Computed properties of Cs2TeSe2 (Cmc21)

This crystal was built from Cs2Te3 (Cmc21) by replacing 66.7% of the Te by Se in an ordered pattern.

How was it computed?
VASP relaxed the cell in PBE, with PBE PAW potentials (Se, Te, Cs_sv), a 450 eV cutoff, Gaussian smearing of 0.02 eV. That geometry also served for the hybrid PBE0@PBE (GPAW). A copy was also relaxed with the machine-learned potential MACE-MPA-0.

Computing times, on virtual CPUs of a shared server
Method | k-points | One run
PBE (VASP) | 4×4×3 | not given
revTPSS (VASP) | 4×4×3 | not given
PBE0@PBE (GPAW) | 2×2×2 | 87 s on 4 CPUs
MACE-MPA-0 | n/a | under 1 s on 1 CPU
One run is the wall time to compute the 10-atom cell from scratch, at fixed geometry with those k-points, plus any analysis of its bands, orbitals and charges, which differs between methods.

Spin-orbit coupling is left out of the properties listed below, though the crystal holds Te. In PBE, the valence edge lies off the points of symmetry and was only roughly located, which at times puts the hole mass 10% or more off.

Where are the atoms?
data_Cs2TeSe2
_symmetry_space_group_name_H-M 'Cmc21'
_symmetry_Int_Tables_number 36
_cell_length_a 8.22
_cell_length_b 11.894
_cell_length_c 8.475
_cell_angle_alpha 90
_cell_angle_beta 90
_cell_angle_gamma 90
loop_
_atom_site_label
_atom_site_fract_x
_atom_site_fract_y
_atom_site_fract_z
Te1 0 0.2817 0.1832
Se1 0.243 0.3328 0.0014
Cs1 0 0.5978 0.1362
Cs2 0 0.0765 0.8387

What does the calculation predict?
Band gap (eV): PBE gives 0.80, PBE0@PBE gives 2.06
Formation energy (eV/atom): PBE gives −0.862, MACE-MPA-0 gives −0.867
Volume per atom (Å³): PBE gives 41.43, MACE-MPA-0 gives 42.30
Bulk modulus (GPa): MACE-MPA-0 gives 11
Harmonic-mean electron mass (m_e): PBE gives 0.530
Harmonic-mean hole mass (m_e): PBE gives 1.61

In PBE the gap is nearly direct; the valence edge is mainly Se p and Te p; the conduction edge is mainly Te p and Se p.

What is known of its stability?
At 0 K, MACE-MPA-0 finds no imaginary vibration in a supercell of 80 atoms. Its PBE energy of mixing from Cs2Te3 and Cs2Se3 in the Cc structure is −45 meV/atom.